Orthorhombic La2PtZn from first principles

This crystal was built from Sr2PtZn (Amm2) by replacing Sr by La.

We optimised the atoms and lattice with plane-wave r2SCAN in our DFT code, keeping the symmetry. For comparison we relaxed it with the hybrid HSE06 (our DFT code).

Computing times, on virtual CPUs of a shared AMD EPYC server
Method | k-points | One run
r2SCAN (our DFT code) | 9×9×9 | 1.7 min on 1 CPU
rMS-RPBEl (VASP) | 9×9×9 | not given
r2SCAN+SOC (our DFT code) | 9×9×9 | 3.5 min on 2 CPUs
HSE06 (our DFT code) | 7×7×7 | 83 s on 4 CPUs
One run is the wall time to compute the 4-atom cell from scratch, at fixed geometry with those k-points, plus any analysis of its bands, orbitals and charges, which differs between methods.

The plasma energy is the unscreened one, from the bands' slopes on the Fermi surface, which was sampled on a fine grid of its own, and not on the k-mesh. It is not the plasmon's energy, which is shifted by transitions between bands. Among metals that have been measured, Drude fits to optical data mostly come within 10% of such values for simple and noble metals. They are up to about 40% lower for transition metals and their compounds, and lower still for strongly correlated ones. The mean over directions is a root mean square. Spin-orbit coupling can matter with Pt: in tests on metals with 5d elements, it lowered the plasma energy by 5% typically and 17% at most. The resistivity is only the part that phonons cause in a perfect, ordered crystal, by the Boltzmann equation with harmonic phonons and no thermal expansion. In tests, half of 74 compounds measured 1.1 to 2 times r2SCAN's value, or 1.2 to 2.1 times PBEsol's, in part from their defects. A quarter measured more, carbides often several times as much, and a few about a third less than was computed. Spin-orbit coupling is left out, and can matter with Pt: in tests with Ta, W, Re, Ir and Pt, leaving it out put the resistivity 4 to 36% low. With a mean free path under about 3 nm a real metal's resistivity begins to saturate. That is left out, and may be why PBEsol puts titanium's and vanadium's about 25% high. Vanadium's is 60% high in r2SCAN, which makes its coupling too strong. The mean over directions is the inverse of the mean conductivity, and is near a polycrystal's value. HSE06 tends to make a metal's bands too wide and its moments too large, so a GGA is often nearer to measurement.

Orthorhombic, Amm2 (No. 38), with a = 4.570 Å, b = 4.047 Å, c = 11.395 Å
Zn 2b (1/2, 0, 0.5700)
La 2a (0, 0, 0.0078), 2b (1/2, 0, 0.2800)
Pt 2a (0, 0, 0.7121)

Formation energy (eV/atom): r2SCAN gives −0.780, HSE06 gives −0.787
Volume per atom (Å³): r2SCAN gives 26.34, HSE06 gives 26.82
Resistivity from phonons at 300 K (mean over directions), in μΩ cm: r2SCAN gives 72.1
Drude plasma energy (mean over directions), in eV: r2SCAN gives 3.18

It has no band gap in r2SCAN. It has none in HSE06 either. PBEsol in our DFT code disagrees on the resistivity from phonons at 300 K (mean over directions), giving 94.4 μΩ cm. LDA in the program Quantum ESPRESSO disagrees on the volume per atom, giving 24.36 Å³.

At 0 K, r2SCAN finds no imaginary vibration in a supercell of 108 atoms, though the machine-learned potential PET-OMAD-S finds it unstable against strain.